Relaxed structures: FeAl

In FeAl, a fraction x of the Fe atoms was replaced by Pd. Every composition used one cell of 6 atoms with 3 of these sites, and the atoms and the lattice relaxed.

FeAl (started in Pm-3m), spin-polarized, relaxed in MS-B86bl (VASP):
{"group": "R-3m", "cell": {"a": 4.046, "c": 4.952}, "sites": [["Al", "3b", 0, 0, 0.5], ["Fe", "3a", 0, 0, 0]]}

Fe2PdAl3 (P-3m1), relaxed in PBEsol (our DFT code):
{"group": "P-3m1", "cell": {"a": 4.099, "c": 5.04}, "sites": [["Al", "1b", 0, 0, 0.5], ["Al", "2d", "1/3", "2/3", 0.1876], ["Fe", "2d", "1/3", "2/3", 0.6708], ["Pd", "1a", 0, 0, 0]]}

Fe2PdAl3 (P-3m1), relaxed in MS-B86bl (VASP):
{"group": "P-3m1", "cell": {"a": 4.121, "c": 5.063}, "sites": [["Al", "1b", 0, 0, 0.5], ["Al", "2d", "1/3", "2/3", 0.1876], ["Fe", "2d", "1/3", "2/3", 0.6711], ["Pd", "1a", 0, 0, 0]]}

Fe2PdAl3 (P-3m1), relaxed in r2SCAN+rVV10 (our DFT code):
{"group": "P-3m1", "cell": {"a": 4.098, "c": 5.036}, "sites": [["Al", "1b", 0, 0, 0.5], ["Al", "2d", "1/3", "2/3", 0.1885], ["Fe", "2d", "1/3", "2/3", 0.6708], ["Pd", "1a", 0, 0, 0]]}

Fe2PdAl3 (P-3m1), relaxed in HSE06 (our DFT code) (doubtful: a missing or small moment may come from starting with too little spin, or none):
{"group": "P-3m1", "cell": {"a": 4.092, "c": 5.042}, "sites": [["Al", "1b", 0, 0, 0.5], ["Al", "2d", "1/3", "2/3", 0.1913], ["Fe", "2d", "1/3", "2/3", 0.6704], ["Pd", "1a", 0, 0, 0]]}

Fe2PdAl3 (P-3m1), relaxed in HISS (our DFT code) (doubtful: a missing or small moment may come from starting with too little spin, or none):
{"group": "P-3m1", "cell": {"a": 4.077, "c": 5.031}, "sites": [["Al", "1b", 0, 0, 0.5], ["Al", "2d", "1/3", "2/3", 0.1923], ["Fe", "2d", "1/3", "2/3", 0.6699], ["Pd", "1a", 0, 0, 0]]}

FePd2Al3 (P-3m1), spin-polarized, not the ground state, relaxed in PBEsol (our DFT code):
{"group": "P-3m1", "cell": {"a": 4.219, "c": 5.171}, "sites": [["Al", "1b", 0, 0, 0.5], ["Al", "2d", "1/3", "2/3", 0.1544], ["Fe", "1a", 0, 0, 0], ["Pd", "2d", "1/3", "2/3", 0.6669]]}

FePd2Al3 (P-3m1), spin-polarized, not the ground state, relaxed in HSE06 (our DFT code) (doubtful):
{"group": "P-3m1", "cell": {"a": 4.267, "c": 5.336}, "sites": [["Al", "1b", 0, 0, 0.5], ["Al", "2d", "1/3", "2/3", 0.17], ["Fe", "1a", 0, 0, 0], ["Pd", "2d", "1/3", "2/3", 0.6754]]}

FePd2Al3 (P-3m1), spin-polarized, not the ground state, relaxed in HISS (our DFT code) (doubtful):
{"group": "P-3m1", "cell": {"a": 4.262, "c": 5.335}, "sites": [["Al", "1b", 0, 0, 0.5], ["Al", "2d", "1/3", "2/3", 0.1701], ["Fe", "1a", 0, 0, 0], ["Pd", "2d", "1/3", "2/3", 0.6744]]}

PdAl (R-3m), relaxed in MS-B86bl (VASP):
{"group": "R-3m", "cell": {"a": 4.323, "c": 5.286}, "sites": [["Al", "3b", 0, 0, 0.5], ["Pd", "3a", 0, 0, 0]]}

PdAl (R-3m), relaxed in r2SCAN+rVV10 (our DFT code):
{"group": "R-3m", "cell": {"a": 4.307, "c": 5.267}, "sites": [["Al", "3b", 0, 0, 0.5], ["Pd", "3a", 0, 0, 0]]}

PdAl (R-3m), relaxed in HISS (our DFT code):
{"group": "R-3m", "cell": {"a": 4.312, "c": 5.273}, "sites": [["Al", "3b", 0, 0, 0.5], ["Pd", "3a", 0, 0, 0]]}
